Relaxed structures: Sr2Ca2Bi2Se

Hydrostatic pressure was applied to Sr2Ca2Bi2Se. The atoms and the lattice relaxed at each pressure.

Sr2Ca2Bi2Se (I4/mmm), unstable to distortion according to a learned potential, relaxed in PBEsol (GPAW):
{"group": "I4/mmm", "cell": {"a": 5.307, "c": 17.298}, "sites": [["Bi", "4e", 0, 0, 0.3702], ["Ca", "4c", 0, 0.5, 0], ["Se", "2a", 0, 0, 0], ["Sr", "4e", 0, 0, 0.1771]]}

Sr2Ca2Bi2Se (I4/mmm), unstable to distortion according to a learned potential, relaxed in WC (Quantum ESPRESSO):
{"group": "I4/mmm", "cell": {"a": 5.301, "c": 17.292}, "sites": [["Bi", "4e", 0, 0, 0.3701], ["Ca", "4c", 0, 0.5, 0], ["Se", "2a", 0, 0, 0], ["Sr", "4e", 0, 0, 0.177]]}

Sr2Ca2Bi2Se (I4/mmm), unstable to distortion according to a learned potential, relaxed in r2SCAN+rVV10 (VASP):
{"group": "I4/mmm", "cell": {"a": 5.34, "c": 17.44}, "sites": [["Bi", "4e", 0, 0, 0.3696], ["Ca", "4c", 0, 0.5, 0], ["Se", "2a", 0, 0, 0], ["Sr", "4e", 0, 0, 0.1772]]}

Sr2Ca2Bi2Se (I4/mmm), at 1 GPa, relaxed in r2SCAN (VASP):
{"group": "I4/mmm", "cell": {"a": 5.316, "c": 17.359}, "sites": [["Bi", "4e", 0, 0, 0.3695], ["Ca", "4c", 0, 0.5, 0], ["Se", "2a", 0, 0, 0], ["Sr", "4e", 0, 0, 0.1773]]}

Sr2Ca2Bi2Se (I4/mmm), at 1 GPa, relaxed in PBEsol (GPAW):
{"group": "I4/mmm", "cell": {"a": 5.26, "c": 17.149}, "sites": [["Bi", "4e", 0, 0, 0.3701], ["Ca", "4c", 0, 0.5, 0], ["Se", "2a", 0, 0, 0], ["Sr", "4e", 0, 0, 0.1772]]}

Sr2Ca2Bi2Se (I4/mmm), at 1 GPa, relaxed in WC (Quantum ESPRESSO):
{"group": "I4/mmm", "cell": {"a": 5.253, "c": 17.142}, "sites": [["Bi", "4e", 0, 0, 0.3701], ["Ca", "4c", 0, 0.5, 0], ["Se", "2a", 0, 0, 0], ["Sr", "4e", 0, 0, 0.1771]]}

Sr2Ca2Bi2Se (I4/mmm), at 2 GPa, relaxed in r2SCAN (VASP):
{"group": "I4/mmm", "cell": {"a": 5.272, "c": 17.223}, "sites": [["Bi", "4e", 0, 0, 0.3695], ["Ca", "4c", 0, 0.5, 0], ["Se", "2a", 0, 0, 0], ["Sr", "4e", 0, 0, 0.1774]]}

Sr2Ca2Bi2Se (I4/mmm), at 2 GPa, relaxed in PBEsol (GPAW):
{"group": "I4/mmm", "cell": {"a": 5.217, "c": 17.016}, "sites": [["Bi", "4e", 0, 0, 0.3701], ["Ca", "4c", 0, 0.5, 0], ["Se", "2a", 0, 0, 0], ["Sr", "4e", 0, 0, 0.1774]]}

Sr2Ca2Bi2Se (I4/mmm), at 2 GPa, relaxed in WC (Quantum ESPRESSO):
{"group": "I4/mmm", "cell": {"a": 5.211, "c": 17.008}, "sites": [["Bi", "4e", 0, 0, 0.37], ["Ca", "4c", 0, 0.5, 0], ["Se", "2a", 0, 0, 0], ["Sr", "4e", 0, 0, 0.1773]]}

Sr2Ca2Bi2Se (I4/mmm), at 4 GPa, relaxed in r2SCAN (VASP):
{"group": "I4/mmm", "cell": {"a": 5.197, "c": 16.986}, "sites": [["Bi", "4e", 0, 0, 0.3694], ["Ca", "4c", 0, 0.5, 0], ["Se", "2a", 0, 0, 0], ["Sr", "4e", 0, 0, 0.1776]]}

Sr2Ca2Bi2Se (I4/mmm), at 4 GPa, relaxed in PBEsol (GPAW):
{"group": "I4/mmm", "cell": {"a": 5.144, "c": 16.785}, "sites": [["Bi", "4e", 0, 0, 0.3701], ["Ca", "4c", 0, 0.5, 0], ["Se", "2a", 0, 0, 0], ["Sr", "4e", 0, 0, 0.1776]]}

Sr2Ca2Bi2Se (I4/mmm), at 4 GPa, relaxed in WC (Quantum ESPRESSO):
{"group": "I4/mmm", "cell": {"a": 5.137, "c": 16.776}, "sites": [["Bi", "4e", 0, 0, 0.37], ["Ca", "4c", 0, 0.5, 0], ["Se", "2a", 0, 0, 0], ["Sr", "4e", 0, 0, 0.1775]]}

Sr2Ca2Bi2Se (I4/mmm), at 4 GPa, relaxed in r2SCAN+rVV10 (VASP):
{"group": "I4/mmm", "cell": {"a": 5.178, "c": 16.928}, "sites": [["Bi", "4e", 0, 0, 0.3696], ["Ca", "4c", 0, 0.5, 0], ["Se", "2a", 0, 0, 0], ["Sr", "4e", 0, 0, 0.1776]]}
